Computed properties of LiDy4ReCd2 (R-3m)

This crystal was built from LiDy4MnCd2 (R-3m; itself made from LiDy2Al by substitution) by replacing Mn by Re.

The geometry is from PBEsol (our DFT code, 420 eV cutoff) under symmetry constraints. Values from the machine-learned potential SevenNet-l3i5 follow a separate relaxation.

Computing times, on virtual CPUs of a shared Intel Xeon (Granite Rapids) server
Method | k-points | One run
PBEsol (our DFT code) | 8×8×8 | 72 s on 16 CPUs
SevenNet-l3i5 | n/a | under 1 s on 1 CPU
One run is the wall time to compute the 8-atom cell from scratch, at fixed geometry with those k-points, plus any analysis of its bands, orbitals and charges, which differs between methods.

The density of states is a broadened average over interpolated bands, and can be 20% or more from the value at the Fermi level itself. PBEsol: Without U the 4f levels lie too near the Fermi level. The spins were started parallel, and another order may lie lower.

The crystal is trigonal (R-3m). Its primitive cell in extended XYZ format, in Å:
8
Lattice="-2.5587 4.4318 0 2.5587 4.4318 0 2.5587 -1.4773 -8.287" pbc="T T T"
Li 2.559 1.477 -4.143
Re 0 0 0
Cd 2.559 4.432 -6.064
Cd 0 2.955 -2.223
Dy 0 2.955 -5.448
Dy 2.559 1.477 -7.468
Dy 0 5.909 -0.819
Dy 2.559 4.432 -2.839

At 0 K, SevenNet-l3i5 finds no imaginary vibration in a supercell of 64 atoms.

Formation energy (eV/atom): PBEsol gives −0.063, SevenNet-l3i5 gives −0.082
Spin moment per atom (μB): PBEsol gives 2.43
Volume per atom (Å³): PBEsol gives 23.49, SevenNet-l3i5 gives 24.59
Bulk modulus (GPa): SevenNet-l3i5 gives 51
Density of states at E_F (states/eV per atom): PBEsol gives 3.50

It has no band gap in PBEsol, and the states at the Fermi level are mainly Dy f. All-electron PBE in the program FLEUR has no result, as it didn't converge within the allowed steps. r2SCAN in our DFT code has no result, as it didn't converge within the allowed steps.